InHgBi2As2 (Pm)

InHgBi2As2 was modelled from HgBiAs (P3m1) by replacing 50% of the Hg by Cd in an ordered pattern, then replacing Cd by In.

Method
Structure relaxed by PBEsol in a DFT program. Relaxed separately: the hybrid HSE06, the machine-learned potential PET-OMat-S and r2SCAN.

Computing times, on virtual CPUs of a shared AMD EPYC server
Method | k-points | One run
PBEsol | 7×10×6 | 1.8 min on 1 CPU
r2SCAN | 7×10×6 | 84 s on 1 CPU
HSE06 | 6×8×5 | 74 s on 6 CPUs
PET-OMat-S | n/a | under 1 s on 1 CPU
One run is the wall time to compute the 6-atom cell from scratch, at fixed geometry with those k-points, plus any analysis of its bands, orbitals and charges, which differs between methods.

HSE06 tends to make a metal's bands too wide and its moments too large, so a GGA is often nearer to measurement. The density of states is a broadened average over interpolated bands, and can be 20% or more from the value at the Fermi level itself.

Structure
The crystal is monoclinic (Pm). Its primitive cell in POSCAR format:
InHgBi2As2
1.0
0 0.0438 5.4819
-4.0883 0 0
0 -7.0302 -0.0572
As In Hg Bi
2 1 1 2
Direct
0.6897 0.5 0.8322
0.6946 0 0.3373
0.9775 0 0.002
0.0001 0.5 0.4985
0.3732 0 0.6655
0.392 0.5 0.1645

Properties
Property | Method and value
Formation energy (eV/atom) | PBEsol gives 0.041, HSE06 gives 0.061, PET-OMat-S gives 0.065, r2SCAN gives 0.045
Volume per atom (Å³) | PBEsol gives 26.26, HSE06 gives 27.52, PET-OMat-S gives 28.57, r2SCAN gives 27.45
Bulk modulus (GPa) | PBEsol gives 47, PET-OMat-S gives 29, r2SCAN gives 37
Density of states at E_F (states/eV per atom) | PBEsol gives 0.42, HSE06 gives 0.37, r2SCAN gives 0.40
Shear modulus (GPa) | PBEsol gives 14, PET-OMat-S gives 9, r2SCAN gives 13
Debye temperature from elasticity (K) | PBEsol gives 138, PET-OMat-S gives 113, r2SCAN gives 135
Highest phonon at Γ (cm⁻¹) | PBEsol gives 151, PET-OMat-S gives 150, r2SCAN gives 151

It has no band gap in PBEsol. It has none in HSE06 either.

Stability
At 0 K, PBEsol finds no imaginary vibration at the zone centre, though PET-OMat-S finds a vibration that is very soft or unstable. In PBEsol it is unstable against its elements.